Relaxed structures: Si2CGe

Films of Si2CGe with (100) faces were cut to different thicknesses. Each has the bulk's composition, and bare surfaces. Indices refer to the conventional cell of the ordered crystal (Pmn21). The in-plane lattice was held at the bulk's, and all atoms relaxed.

The (100) surface of Si2CGe (Pmn21), 5.0 Å film, relaxed in PBEsol (GPAW):
12
Lattice="7.1718 0 0 0 4.8748 0 0 0 16.3582" pbc="T T F"
Ge 4.524 0.157 5.837
C 0.701 4.661 6.692
Si 6.334 3.688 6.812
Si 2.445 4.131 6.828
Si 0.667 0.942 8.179
Si 4.938 1.04 8.179
Ge 2.784 2.151 8.179
C 6.411 2.28 8.179
Si 6.334 3.688 9.546
Si 2.445 4.131 9.53
C 0.701 4.661 9.666
Ge 4.524 0.157 10.521

The (100) surface of Si2CGe (Pmn21), 6.7 Å film, relaxed in PBEsol (GPAW):
16
Lattice="7.1718 0 0 0 4.8748 0 0 0 18.0372" pbc="T T F"
Ge 4.568 0.195 5.917
C 0.664 4.674 6.737
Si 2.397 4.158 6.751
Si 6.33 3.677 6.915
Ge 2.696 2.205 7.972
Si 0.659 0.988 8.137
Si 4.873 1.257 8.157
C 6.447 2.344 8.241
C 0.725 4.781 9.796
Si 6.512 3.425 9.901
Si 2.299 3.695 9.881
Ge 4.476 4.643 10.066
Si 0.842 1.239 11.122
Si 4.775 1.721 11.286
C 6.508 2.237 11.301
Ge 2.604 2.633 12.12

The (100) surface of Si2CGe (Pmn21), 8.4 Å film, relaxed in PBEsol (GPAW):
20
Lattice="7.1718 0 0 0 4.8748 0 0 0 19.7163" pbc="T T F"
Ge 4.585 0.131 5.799
C 0.678 4.728 6.748
Si 2.407 4.202 6.779
Si 6.363 3.72 6.919
Si 4.884 1.277 7.973
Ge 2.698 2.237 8.017
Si 0.666 0.981 8.207
C 6.46 2.34 8.236
Si 6.459 3.388 9.858
Si 2.349 3.851 9.858
C 0.666 4.8 9.858
Ge 4.54 4.787 9.858
Si 0.666 0.981 11.509
C 6.46 2.34 11.481
Si 4.884 1.277 11.743
Ge 2.698 2.237 11.699
Si 6.363 3.72 12.797
Si 2.407 4.202 12.937
C 0.678 4.728 12.968
Ge 4.585 0.131 13.917

The (100) surface of Si2CGe (Pmn21), 10.1 Å film, relaxed in PBEsol (GPAW):
24
Lattice="7.1718 0 0 0 4.8748 0 0 0 21.3954" pbc="T T F"
Ge 4.527 0.132 5.859
Si 2.347 4.188 6.822
C 0.619 4.742 6.798
Si 6.302 3.736 6.964
Ge 2.667 2.175 7.924
Si 4.871 1.276 8.037
Si 0.603 1.015 8.235
C 6.409 2.373 8.288
Si 2.351 3.926 9.656
Si 6.458 3.396 9.931
C 0.644 4.789 9.865
Ge 4.537 4.814 9.957
Ge 2.634 2.376 11.438
Si 0.714 0.959 11.465
C 6.528 2.352 11.53
Si 4.82 1.488 11.739
C 0.762 4.81 13.107
Si 6.569 3.452 13.16
Si 2.301 3.713 13.358
Ge 4.505 4.613 13.471
Si 0.87 1.299 14.431
Si 4.824 1.75 14.573
C 6.553 2.304 14.597
Ge 2.645 2.569 15.537
